Relaxed structures: ScPtAu

In ScPtAu, every Au atom was replaced by Cu, Zn or Cd. Each began in the structure of ScPtAu, and the atoms and the lattice relaxed within its symmetry.

ScPtAu (I4mm), relaxed in TM (VASP):
{"group": "I4mm", "cell": {"a": 3.451, "c": 8.763}, "sites": [["Au", "2a", 0, 0, 0.3267], ["Pt", "2a", 0, 0, 0.6512], ["Sc", "2a", 0, 0, 0.998]]}

ScPtCu (I4mm), relaxed in TM (VASP):
{"group": "I4mm", "cell": {"a": 3.35, "c": 8.381}, "sites": [["Cu", "2a", 0, 0, 0.3219], ["Pt", "2a", 0, 0, 0.6595], ["Sc", "2a", 0, 0, 0.9944]]}

ScPtZn (I4mm), relaxed in PBEsol (our DFT code):
{"group": "I4mm", "cell": {"a": 3.398, "c": 8.442}, "sites": [["Pt", "2a", 0, 0, 0.6579], ["Sc", "2a", 0, 0, 0.9977], ["Zn", "2a", 0, 0, 0.3203]]}

ScPtZn (I4mm), relaxed in TM (VASP):
{"group": "I4mm", "cell": {"a": 3.393, "c": 8.52}, "sites": [["Pt", "2a", 0, 0, 0.6589], ["Sc", "2a", 0, 0, 0.9962], ["Zn", "2a", 0, 0, 0.3208]]}

ScPtCd (I4mm), relaxed in PBEsol (our DFT code):
{"group": "I4mm", "cell": {"a": 3.474, "c": 8.966}, "sites": [["Cd", "2a", 0, 0, 0.3218], ["Pt", "2a", 0, 0, 0.6478], ["Sc", "2a", 0, 0, 0.0063]]}

ScPtCd (I4mm), relaxed in TM (VASP):
{"group": "I4mm", "cell": {"a": 3.481, "c": 9.03}, "sites": [["Cd", "2a", 0, 0, 0.3214], ["Pt", "2a", 0, 0, 0.6493], ["Sc", "2a", 0, 0, 0.0053]]}

ScPtCd (I4mm), held on the lattice of ScPtAu, relaxed in r2SCAN (our DFT code):
{"group": "I4mm", "cell": {"a": 3.477, "c": 8.78}, "sites": [["Cd", "2a", 0, 0, 0.3222], ["Pt", "2a", 0, 0, 0.6495], ["Sc", "2a", 0, 0, 0.0042]]}

ScPtCd (I4mm), held on the lattice of ScPtAu, relaxed in PBEsol (our DFT code):
{"group": "I4mm", "cell": {"a": 3.446, "c": 8.711}, "sites": [["Cd", "2a", 0, 0, 0.3224], ["Pt", "2a", 0, 0, 0.6501], ["Sc", "2a", 0, 0, 0.0035]]}

ScPtCd (I4mm), held on the lattice of ScPtAu, relaxed in TM (VASP):
{"group": "I4mm", "cell": {"a": 3.451, "c": 8.762}, "sites": [["Cd", "2a", 0, 0, 0.3221], ["Pt", "2a", 0, 0, 0.6512], ["Sc", "2a", 0, 0, 0.0026]]}
